Relaxed structures: LaYBi2

In LaYBi2, a fraction x of the La atoms was replaced by Lu. Every composition used one cell of 12 atoms with 3 of these sites, and the atoms and the lattice relaxed.

LaYBi2 (C2/m), relaxed in r2SCAN (our DFT code):
{"group": "C2/m", "cell": {"a": 7.961, "b": 4.596, "c": 7.939, "beta": 109.51}, "sites": [["Bi", "4i", 0.2458, 0, 0.7374], ["La", "2a", 0, 0, 0], ["Y", "2d", 0, 0.5, 0.5]]}

LaYBi2 (C2/m), relaxed in PBEsol (our DFT code):
{"group": "C2/m", "cell": {"a": 7.85, "b": 4.531, "c": 7.816, "beta": 109.55}, "sites": [["Bi", "4i", 0.2458, 0, 0.7375], ["La", "2a", 0, 0, 0], ["Y", "2d", 0, 0.5, 0.5]]}

LaYBi2 (C2/m), relaxed in SOGGA (VASP):
{"group": "C2/m", "cell": {"a": 7.817, "b": 4.512, "c": 7.78, "beta": 109.56}, "sites": [["Bi", "4i", 0.2458, 0, 0.7375], ["La", "2a", 0, 0, 0], ["Y", "2d", 0, 0.5, 0.5]]}

LaYBi2 (C2/m), relaxed in r2SCAN+SOC (our DFT code):
{"group": "C2/m", "cell": {"a": 7.942, "b": 4.585, "c": 7.925, "beta": 109.52}, "sites": [["Bi", "4i", 0.2457, 0, 0.737], ["La", "2a", 0, 0, 0], ["Y", "2d", 0, 0.5, 0.5]]}

LaYBi2 (C2/m), relaxed in HSE06 (our DFT code):
{"group": "C2/m", "cell": {"a": 7.935, "b": 4.58, "c": 7.908, "beta": 109.52}, "sites": [["Bi", "4i", 0.2458, 0, 0.7373], ["La", "2a", 0, 0, 0], ["Y", "2d", 0, 0.5, 0.5]]}

LaYBi2 (C2/m), relaxed in HISS (our DFT code):
{"group": "C2/m", "cell": {"a": 7.939, "b": 4.583, "c": 7.915, "beta": 109.52}, "sites": [["Bi", "4i", 0.2457, 0, 0.7372], ["La", "2a", 0, 0, 0], ["Y", "2d", 0, 0.5, 0.5]]}

LaYBi2 (C2/m), relaxed in WC (SIESTA):
{"group": "C2/m", "cell": {"a": 7.858, "b": 4.536, "c": 7.821, "beta": 109.55}, "sites": [["Bi", "4i", 0.2455, 0, 0.7366], ["La", "2a", 0, 0, 0], ["Y", "2d", 0, 0.5, 0.5]]}

La2LuY3Bi6 (C2/m), relaxed in PBEsol (our DFT code):
{"group": "C2/m", "cell": {"a": 7.748, "b": 13.436, "c": 7.763, "beta": 109.55}, "sites": [["Bi", "4i", 0.2355, 0, 0.7401], ["Bi", "8j", 0.2461, 0.1618, 0.2551], ["La", "4g", 0, 0.335, 0], ["Lu", "2a", 0, 0, 0], ["Y", "2d", 0, 0.5, 0.5], ["Y", "4h", 0, 0.1715, 0.5]]}

La2LuY3Bi6 (C2/m), relaxed in SOGGA (VASP):
{"group": "C2/m", "cell": {"a": 7.714, "b": 13.382, "c": 7.731, "beta": 109.57}, "sites": [["Bi", "4i", 0.2353, 0, 0.7396], ["Bi", "8j", 0.246, 0.1618, 0.2549], ["La", "4g", 0, 0.3351, 0], ["Lu", "2a", 0, 0, 0], ["Y", "2d", 0, 0.5, 0.5], ["Y", "4h", 0, 0.1719, 0.5]]}

La2LuY3Bi6 (C2/m), relaxed in r2SCAN+SOC (our DFT code):
{"group": "C2/m", "cell": {"a": 7.842, "b": 13.591, "c": 7.85, "beta": 109.56}, "sites": [["Bi", "4i", 0.2356, 0, 0.741], ["Bi", "8j", 0.2463, 0.1616, 0.2558], ["La", "4g", 0, 0.3346, 0], ["Lu", "2a", 0, 0, 0], ["Y", "2d", 0, 0.5, 0.5], ["Y", "4h", 0, 0.1706, 0.5]]}

La2LuY3Bi6 (C2/m), relaxed in HSE06 (our DFT code):
{"group": "C2/m", "cell": {"a": 7.841, "b": 13.589, "c": 7.848, "beta": 109.53}, "sites": [["Bi", "4i", 0.2365, 0, 0.7406], ["Bi", "8j", 0.2469, 0.162, 0.2562], ["La", "4g", 0, 0.3346, 0], ["Lu", "2a", 0, 0, 0], ["Y", "2d", 0, 0.5, 0.5], ["Y", "4h", 0, 0.1705, 0.5]]}

La2LuY3Bi6 (C2/m), relaxed in HISS (our DFT code):
{"group": "C2/m", "cell": {"a": 7.846, "b": 13.597, "c": 7.85, "beta": 109.54}, "sites": [["Bi", "4i", 0.2365, 0, 0.7409], ["Bi", "8j", 0.2469, 0.162, 0.2563], ["La", "4g", 0, 0.3345, 0], ["Lu", "2a", 0, 0, 0], ["Y", "2d", 0, 0.5, 0.5], ["Y", "4h", 0, 0.1702, 0.5]]}

La2LuY3Bi6 (C2/m), relaxed in WC (SIESTA):
{"group": "C2/m", "cell": {"a": 7.755, "b": 13.448, "c": 7.767, "beta": 109.56}, "sites": [["Bi", "4i", 0.2349, 0, 0.7394], ["Bi", "8j", 0.2461, 0.1616, 0.2557], ["La", "4g", 0, 0.335, 0], ["Lu", "2a", 0, 0, 0], ["Y", "2d", 0, 0.5, 0.5], ["Y", "4h", 0, 0.1718, 0.5]]}

LaLu2Y3Bi6 (C2/m), relaxed in PBEsol (our DFT code):
{"group": "C2/m", "cell": {"a": 7.657, "b": 13.277, "c": 7.683, "beta": 109.54}, "sites": [["Bi", "4i", 0.2376, 0, 0.2468], ["Bi", "8j", 0.2436, 0.1718, 0.7475], ["La", "2b", 0, 0.5, 0], ["Lu", "4g", 0, 0.1685, 0], ["Y", "2c", 0, 0, 0.5], ["Y", "4h", 0, 0.3385, 0.5]]}

LaLu2Y3Bi6 (C2/m), relaxed in HSE06 (our DFT code):
{"group": "C2/m", "cell": {"a": 7.754, "b": 13.434, "c": 7.769, "beta": 109.51}, "sites": [["Bi", "4i", 0.2391, 0, 0.2487], ["Bi", "8j", 0.2438, 0.1716, 0.7471], ["La", "2b", 0, 0.5, 0], ["Lu", "4g", 0, 0.1682, 0], ["Y", "2c", 0, 0, 0.5], ["Y", "4h", 0, 0.3375, 0.5]]}

LuYBi2 (C2/m), relaxed in r2SCAN (our DFT code):
{"group": "C2/m", "cell": {"a": 7.669, "b": 4.426, "c": 7.673, "beta": 109.43}, "sites": [["Bi", "4i", 0.248, 0.5, 0.2441], ["Lu", "2a", 0, 0, 0], ["Y", "2d", 0, 0.5, 0.5]]}

LuYBi2 (C2/m), relaxed in PBEsol (our DFT code):
{"group": "C2/m", "cell": {"a": 7.577, "b": 4.375, "c": 7.576, "beta": 109.49}, "sites": [["Bi", "4i", 0.2481, 0.5, 0.2443], ["Lu", "2a", 0, 0, 0], ["Y", "2d", 0, 0.5, 0.5]]}

LuYBi2 (C2/m), relaxed in r2SCAN+SOC (our DFT code):
{"group": "C2/m", "cell": {"a": 7.652, "b": 4.417, "c": 7.648, "beta": 109.51}, "sites": [["Bi", "4i", 0.248, 0.5, 0.2439], ["Lu", "2a", 0, 0, 0], ["Y", "2d", 0, 0.5, 0.5]]}

LuYBi2 (C2/m), relaxed in HSE06 (our DFT code):
{"group": "C2/m", "cell": {"a": 7.67, "b": 4.427, "c": 7.671, "beta": 109.44}, "sites": [["Bi", "4i", 0.2485, 0.5, 0.2456], ["Lu", "2a", 0, 0, 0], ["Y", "2d", 0, 0.5, 0.5]]}

LuYBi2 (C2/m), relaxed in HISS (our DFT code):
{"group": "C2/m", "cell": {"a": 7.669, "b": 4.427, "c": 7.667, "beta": 109.46}, "sites": [["Bi", "4i", 0.2485, 0.5, 0.2454], ["Lu", "2a", 0, 0, 0], ["Y", "2d", 0, 0.5, 0.5]]}
